SrGaTaS5 (C2/c)

This crystal was modelled from SrGaTaO5 (C2/c) by replacing O by S.

The geometry is from r2SCAN (our DFT code, 500 eV cutoff) under symmetry constraints. Single-point runs followed with the hybrid HSE06 (our DFT code). Values from PBEsol (our DFT code) follow a separate relaxation.

Computing times, on virtual CPUs of a shared AMD EPYC server
Method | k-points | One run
r2SCAN (our DFT code) | 4×4×3 | 98 s on 1 CPU
r2SCAN (VASP) | 4×4×3 | not given
PBEsol (our DFT code) | 4×4×3 | 47 s on 1 CPU
TM (VASP) | 4×4×3 | not given
r2SCAN+D3(BJ) (our DFT code) | 4×4×3 | 44 s on 1 CPU
HSE06 (our DFT code) | 3×3×2 | 60 s on 2 CPUs
One run is the wall time to compute the 16-atom cell from scratch, at fixed geometry with those k-points, plus any analysis of its bands, orbitals and charges, which differs between methods. Semilocal runs correct the energies, forces and stresses of HSE06 (our DFT code) for a coarse k-mesh, and a single run's time leaves them out.

A machine-learned potential finds that this structure, once disturbed, distorts and gains at least 15 meV per atom. The formation energy's elemental references include the S8 molecule. The HSE06 k-mesh is coarse, which can put its gap about 0.1 eV off.

data_SrGaTaS5
_symmetry_space_group_name_H-M 'C2/c'
_symmetry_Int_Tables_number 15
_cell_length_a 8.257
_cell_length_b 10.927
_cell_length_c 9.056
_cell_angle_alpha 90
_cell_angle_beta 113.43
_cell_angle_gamma 90
loop_
_atom_site_label
_atom_site_fract_x
_atom_site_fract_y
_atom_site_fract_z
S1 0 0.0689 0.75
S2 0.1163 0.2055 0.1028
S3 0.305 0.0652 0.5555
Ga1 0 0.3111 0.25
Sr1 0 0.6547 0.25
Ta1 0 0 0

Sr has 7 S at 2.96 to 3.32 Å; Ta has 6 S at 2.39 to 2.47 Å; Ga has 4 S at 2.25 to 2.29 Å.

Property | r2SCAN | HSE06 | PBEsol
Band gap (eV) | 0.48 | 0.86 | 0.13
Formation energy (eV/atom) | −1.326 | n/a | −1.140
Volume per atom (Å³) | 23.43 | n/a | 22.75
Harmonic-mean electron mass (m_e) | 0.219 | 0.240 | n/a
Harmonic-mean hole mass (m_e) | 0.29 | 0.32 | n/a
Highest TO phonon at Γ (cm⁻¹) | n/a | n/a | 466

In r2SCAN the gap is direct; the valence edge is mainly S p; the conduction edge is mainly Ta d.

At 0 K, PBEsol finds it unstable, with imaginary vibration at the zone centre (down to 122i cm⁻¹).